Relaxed structures: Ta3V8Au

One point defect at a time was put into Ta3V8Au: V vacancy (site 3 of 4); Ta vacancy (next to 4 Ta and 12 V); Ta vacancy (next to 1 Au, 3 Ta and 12 V). The perfect cell has 36 atoms. Its lattice was held, and the atoms relaxed.

Ta3V8Au (P3m1), relaxed in PBEsol:
{"group": "P3m1", "cell": {"a": 4.989, "c": 8.053}, "sites": [["Au", "1c", "2/3", "1/3", 0.8737], ["Ta", "1a", 0, 0, 0.3732], ["Ta", "1a", 0, 0, 0.9992], ["Ta", "1c", "2/3", "1/3", 0.4955], ["V", "1b", "1/3", "2/3", 0.439], ["V", "1b", "1/3", "2/3", 0.9383], ["V", "3d", 0.1627, 0.3253, 0.686], ["V", "3d", 0.5005, 0.001, 0.1837]]}

A neutral V vacancy (site 3 of 4) in Ta3V8Au (P3m1), 36-atom cell, relaxed in r2SCAN:
35
Lattice="0 0 -8.1083 7.5372 -4.3516 0 -7.5372 -4.3516 0" pbc="T T T"
Ta -2.523 -4.346 -8.088
V -1.078 -6.581 -6.616
V -3.73 -6.505 -6.636
V 3.729 -6.508 -6.629
V 0.135 -4.479 -6.616
V -5.061 -4.327 -6.629
V 5.055 -4.349 -6.624
V -1.256 -2.221 -6.636
V 1.269 -2.203 -6.624
Ta -2.504 -4.356 -5.11
Ta 2.554 -4.287 -5.068
Ta -0.035 -0.068 -5.068
V 2.412 -7.195 -4.657
V -2.484 -7.24 -4.562
V 0.003 -2.932 -4.562
Ta -5.021 -5.78 -4.106
Ta -2.53 -1.464 -4.106
Ta -0.031 -5.784 -4.041
V -2.534 -5.749 -2.55
V -3.768 -3.627 -2.551
V -1.312 -3.634 -2.55
V 2.516 -5.803 -2.542
V 6.3 -3.665 -2.531
V -6.278 -3.629 -2.542
V 1.299 -3.624 -2.531
V 3.733 -3.648 -2.538
V 0.001 -1.409 -2.538
Au -0.037 -5.781 -1.066
Au -5.018 -5.779 -1.036
Au -2.529 -1.468 -1.036
V -2.467 -7.229 -0.491
V 0.002 -2.952 -0.491
V 2.309 -7.135 -0.349
Ta 2.581 -4.278 -0.007
Ta -0.029 -0.096 -0.007

A neutral V vacancy (site 3 of 4) in Ta3V8Au (P3m1), 36-atom cell, relaxed in PBEsol:
35
Lattice="0 0 -8.0532 7.4838 -4.3208 0 -7.4838 -4.3208 0" pbc="T T T"
Ta -2.498 -4.319 -8.034
V -3.707 -6.457 -6.587
V -1.064 -6.529 -6.571
V 3.712 -6.463 -6.58
V 0.134 -4.456 -6.571
V -5.02 -4.304 -6.58
V 5.015 -4.32 -6.579
V -1.25 -2.202 -6.587
V 1.259 -2.183 -6.579
Ta -2.484 -4.327 -5.072
Ta 2.532 -4.26 -5.036
Ta -0.035 -0.063 -5.036
V 2.389 -7.14 -4.633
V -2.467 -7.19 -4.531
V 0.004 -2.91 -4.531
Ta -4.987 -5.736 -4.077
Ta -2.515 -1.454 -4.077
Ta -0.027 -5.745 -4.015
V 2.498 -5.763 -2.525
V -2.516 -5.711 -2.534
V -6.233 -3.603 -2.525
V -3.738 -3.603 -2.538
V -1.301 -3.608 -2.534
V 1.289 -3.599 -2.517
V 3.701 -3.623 -2.523
V 6.256 -3.637 -2.517
V -0.001 -1.394 -2.523
Au -0.035 -5.741 -1.058
Au -4.982 -5.738 -1.029
Au -2.511 -1.458 -1.029
V -2.455 -7.18 -0.486
V 0.001 -2.926 -0.486
V 2.303 -7.091 -0.338
Ta 2.552 -4.255 -0.008
Ta -0.029 -0.083 -0.008

A neutral Ta vacancy (next to 4 Ta and 12 V) in Ta3V8Au (P3m1), 36-atom cell, relaxed in r2SCAN:
{"group": "P31m", "cell": {"a": 8.703, "c": 8.108}, "sites": [["Au", "3c", 0, 0.3403, 0.8731], ["Ta", "1a", 0, 0, 0.9985], ["Ta", "2b", "1/3", "2/3", 0.3708], ["Ta", "2b", "1/3", "2/3", 0.9988], ["Ta", "3c", 0, 0.3414, 0.4958], ["V", "3c", 0, 0.4957, 0.1819], ["V", "3c", 0, 0.667, 0.4387], ["V", "3c", 0, 0.6736, 0.938], ["V", "3c", 0, 0.8373, 0.697], ["V", "6d", 0.1666, 0.8303, 0.1855], ["V", "6d", 0.1722, 0.6697, 0.6809]]}

A neutral Ta vacancy (next to 4 Ta and 12 V) in Ta3V8Au (P3m1), 36-atom cell, relaxed in PBEsol:
{"group": "P31m", "cell": {"a": 8.642, "c": 8.053}, "sites": [["Au", "3c", 0, 0.3388, 0.8734], ["Ta", "1a", 0, 0, 0.9969], ["Ta", "2b", "1/3", "2/3", 0.3711], ["Ta", "2b", "1/3", "2/3", 0.9985], ["Ta", "3c", 0, 0.3396, 0.4954], ["V", "3c", 0, 0.495, 0.1818], ["V", "3c", 0, 0.6676, 0.4394], ["V", "3c", 0, 0.6723, 0.9383], ["V", "3c", 0, 0.8371, 0.6958], ["V", "6d", 0.1665, 0.8311, 0.1857], ["V", "6d", 0.1715, 0.6682, 0.6812]]}

A neutral Ta vacancy (next to 1 Au, 3 Ta and 12 V) in Ta3V8Au (P3m1), 36-atom cell, relaxed in r2SCAN:
{"group": "P31m", "cell": {"a": 8.703, "c": 8.108}, "sites": [["Au", "1a", 0, 0, 0.8645], ["Au", "2b", "1/3", "2/3", 0.8752], ["Ta", "2b", "1/3", "2/3", 0.4976], ["Ta", "3c", 0, 0.6632, 0.3734], ["Ta", "3c", 0, 0.6686, 0.9992], ["V", "3c", 0, 0.167, 0.1744], ["V", "3c", 0, 0.3348, 0.9372], ["V", "3c", 0, 0.3395, 0.4402], ["V", "3c", 0, 0.5083, 0.6889], ["V", "6d", 0.1641, 0.8345, 0.6853], ["V", "6d", 0.1665, 0.5, 0.1876]]}

A neutral Ta vacancy (next to 1 Au, 3 Ta and 12 V) in Ta3V8Au (P3m1), 36-atom cell, relaxed in PBEsol:
{"group": "P31m", "cell": {"a": 8.642, "c": 8.053}, "sites": [["Au", "1a", 0, 0, 0.8658], ["Au", "2b", "1/3", "2/3", 0.8752], ["Ta", "2b", "1/3", "2/3", 0.4976], ["Ta", "3c", 0, 0.6639, 0.3735], ["Ta", "3c", 0, 0.6682, 0.9986], ["V", "3c", 0, 0.1666, 0.1756], ["V", "3c", 0, 0.3343, 0.9372], ["V", "3c", 0, 0.3378, 0.4403], ["V", "3c", 0, 0.5077, 0.6885], ["V", "6d", 0.1634, 0.8336, 0.6849], ["V", "6d", 0.1667, 0.5006, 0.1876]]}
